Eu2Os2RuGa10 (P4/mbm)

The starting structure is that of Er2Os3Ga10 (P4/mbm), with Er replaced by Eu, and the Os on one of its sites replaced by Ru.

VASP relaxed the atoms and the lattice in PBE+U, with PBE PAW potentials (Ga_d, Ru_pv, Eu, Os), a 520 eV cutoff, Gaussian smearing of 0.1 eV, U = 6 eV on Eu f and 3×3×4 k-points along the computed cell's own vectors. The spins are collinear and spin–orbit coupling is left out, so no moment has an orbital part. An atom's moment is the part within a sphere round it, so the atoms' moments needn't add up to the cell's. In a test, a search of spin orders like the one below ended with antiparallel spins for three in four known antiferromagnets, and with parallel ones for seven in eight ferromagnets.

Computing times, on virtual CPUs of a shared server
Method | k-points | Work | Runs | Total CPU time
PBE+U (VASP) | 3×3×4 | 1 cell of 30 atoms, relaxed | 4 | 45 h
A total includes any relaxation, mostly from another method's geometry, and further runs for band edges, spin states, other properties or references, whose cells and meshes can differ.

The PBE+U formation energy is against the pure elements, each relaxed by the same method, and has no fitted corrections. In a test on known compounds, such values lay typically 0.05 eV per atom from measured enthalpies, and over 0.18 in one case of ten. It doesn't show whether the crystal is stable against other compounds.

Net spin moment of the 30-atom cell: PBE+U gives 28.04 μB
Formation energy: PBE+U gives −0.288 eV/atom
Volume: PBE+U gives 17.86 Å³ per atom

In PBE+U the state given has parallel spins, and no gap or one of under 0.1 eV. Its spins started with sizes of 7 μB on Eu. The crystal was first relaxed from a start with parallel spins, and one other pattern of signs was then tried at that geometry. The first state is the one given. The other had antiparallel spins that don't cancel, with a net moment of 14.05 μB for this cell, and lay within 1 meV per atom of Eu of it, above or below. So small a difference leaves the true order open. The relaxation kept the symmetry of the atoms and their starting spins. Any distortions of under 0.02 Å were then averaged out.

The crystal is tetragonal (P4/mbm). Its 30-atom cell in POSCAR format:
Eu2Os2RuGa10
1.0
8.9799 0 0
0 8.9799 0
0 0 6.6459
Ga Ru Eu Os
20 2 4 4
Direct
0.9402 0.2045 0.2976
0.7045 0.4402 0.2976
0.5 0 0.2997
0.5598 0.7045 0.7024
0.2955 0.5598 0.7024
0.7955 0.9402 0.2976
0.9402 0.2045 0.7024
0.2955 0.5598 0.2976
0.0598 0.7955 0.2976
0.7045 0.4402 0.7024
0.4402 0.2955 0.7024
0.0598 0.7955 0.7024
0.2045 0.0598 0.7024
0.7955 0.9402 0.7024
0.2045 0.0598 0.2976
0 0.5 0.7003
0 0.5 0.2997
0.5598 0.7045 0.2976
0.4402 0.2955 0.2976
0.5 0 0.7003
0 0 0
0.5 0.5 0
0.6825 0.1825 0
0.3175 0.8175 0
0.8175 0.6825 0
0.1825 0.3175 0
0.681 0.181 0.5
0.819 0.681 0.5
0.181 0.319 0.5
0.319 0.819 0.5

Spin moments in μB, in the same order of atoms:
PBE+U: 0.00 0.00 0.00 0.00 0.00 0.00 0.00 0.00 0.00 0.00 0.00 0.00 0.00 0.00 0.00 0.00 0.00 0.00 0.00 0.00 −0.05 −0.05 6.67 6.67 6.67 6.67 −0.05 −0.05 −0.05 −0.05